In8As7Sb (P-4m2)

The starting structure is that of InAs (F-43m), with 1/8 of the As replaced by Sb in one ordered arrangement.

Method
Our DFT code relaxed the cell in r2SCAN, with our DFT code's soft PAW datasets, plane waves to 500 eV, Gaussian smearing of 0.02 eV. That geometry also served for the hybrid HSE06 (VASP).

Computing times, on virtual CPUs of a shared AMD EPYC server
Method | k-points | One run
r2SCAN (our DFT code) | 3×3×4 | 2.2 min on 1 CPU
LAK (VASP) | 3×3×4 | not given
TASK (GPAW) | 3×3×4 | not given
HSE06 (VASP) | 2×2×2 | not given
r2SCANh (VASP) | 2×2×2 | not given
One run is the wall time to compute the 16-atom cell from scratch, at fixed geometry with those k-points, plus any analysis of its bands, orbitals and charges, which differs between methods.

Spin-orbit coupling is left out of the properties listed below, though the crystal holds Sb. For the thermal conductivity, force constants were fitted to randomly displaced supercells, with k-meshes of their own, for the phonons' Boltzmann equation with three-phonon, four-phonon and isotope scattering. The crystal is perfect, ordered and at its 0 K volume, and conduction and scattering by electrons are left out. With r2SCAN or PBEsol, half of about 90 measured crystals came within a fifth and nine in ten within a factor of 2, not counting the softest and most anharmonic, for which no value is given. Where a gap was too narrow for Born charges, long-range dipole forces are left out, which in tests changed a value by up to about 10%. A random alloy can conduct several times less than an ordered one, and tens of times less if its masses differ widely. A learned potential lacks long-range dipole forces, and is typically 10 to 25% from DFT.

Structure
The crystal is tetragonal (P-4m2). Its primitive cell in POSCAR format:
In8As7Sb
1.0
8.7285 0 0
0 8.7285 0
0 0 6.1579
As In Sb
7 8 1
Direct
0 0 0
0.2462 0.7538 0.5
0.7538 0.2462 0.5
0.5 0 0
0.7538 0.7538 0.5
0 0.5 0
0.2462 0.2462 0.5
0.2481 0 0.7541
0.5 0.7602 0.2627
0.7602 0.5 0.7373
0 0.2481 0.2459
0.7519 0 0.7541
0 0.7519 0.2459
0.2398 0.5 0.7373
0.5 0.2398 0.2627
0.5 0.5 0

Properties
Property | r2SCAN | HSE06
Band gap (eV) | 0.00 | 0.28
Formation energy (eV/atom) | −0.362 | n/a
Volume per atom (Å³) | 29.32 | n/a
Mean lattice thermal conductivity at 300 K (W/(m K)) | 15.6 | n/a

It has no band gap in r2SCAN. The machine-learned potential PET-OMat-S+D3(BJ) disagrees on the formation energy, giving −0.143 eV/atom. PBEsol in our DFT code disagrees on the formation energy, giving −0.170 eV/atom.

Experiment
The measured highest zone-centre phonon is 213.8 cm⁻¹ (Patra et al., 2016; on samples of about this composition whose sites are disordered), while r2SCAN gives 219 cm⁻¹.

Stability
At 0 K, r2SCAN finds no imaginary vibration at the zone centre.